Computed properties of Pt2Ni3IrAl6 (Amm2)

This crystal was derived from Pt2Ni3CuAl6 (Amm2; itself made from NiAl by substitution) by replacing Cu by Ir.

Method
The geometry is from r2SCAN (VASP, 500 eV cutoff) under symmetry constraints. Single-point runs followed with the hybrid HSE06 (VASP). Values from the machine-learned potential PET-OMat-S follow a separate relaxation.

Computing times, on virtual CPUs of a shared Intel Xeon server
Method | k-points | One run
r2SCAN (VASP) | 11×6×6 | 5.2 min on 16 CPUs
MS-B86bl (VASP) | 11×6×6 | 8.9 min on 8 CPUs
SCAN (VASP) | 11×6×6 | 10 min on 12 CPUs
HSE06 (VASP) | 10×6×6 | 2.7 h on 16 CPUs
PET-OMat-S | n/a | under 1 s on 1 CPU
One run is the wall time to compute the 12-atom cell from scratch, at fixed geometry with those k-points, plus any analysis of its bands, orbitals and charges, which differs between methods. HSE06 (VASP) takes its exact exchange from every second k-point along each axis.

The properties listed below are for a state with no moment on Ni. HSE06 tends to make a metal's bands too wide and its moments too large, so a GGA is often nearer to measurement. The density of states is a broadened average over interpolated bands, and can be 20% or more from the value at the Fermi level itself.

Properties
Method | Formation energy (eV/atom) | Volume per atom (Å³) | Bulk modulus (GPa) | Density of states within 0.4 eV of E_F (states/eV per atom)
r2SCAN | −0.845 | 12.93 | n/a | 0.39
HSE06 | n/a | n/a | n/a | 0.28
PET-OMat-S | −0.786 | 13.24 | 176 | n/a

It has no band gap in r2SCAN, and the states at the Fermi level are mainly Ni d and Pt d. It has none in HSE06 either.

Stability
At 0 K, PET-OMat-S finds no imaginary vibration in a supercell of 48 atoms.

Structure
data_Pt2Ni3IrAl6
_symmetry_space_group_name_H-M 'Amm2'
_symmetry_Int_Tables_number 38
_cell_length_a 2.933
_cell_length_b 5.821
_cell_length_c 18.173
_cell_angle_alpha 90
_cell_angle_beta 90
_cell_angle_gamma 90
loop_
_atom_site_label
_atom_site_fract_x
_atom_site_fract_y
_atom_site_fract_z
Al1 0.5 0.2393 0.0769
Al2 0.5 0.2508 0.2595
Al3 0.5 0.2576 0.4134
Ni1 0 0 0.9945
Ni2 0 0 0.3375
Ni3 0 0 0.8352
Ir1 0 0 0.497
Pt1 0 0 0.1699
Pt2 0 0 0.6662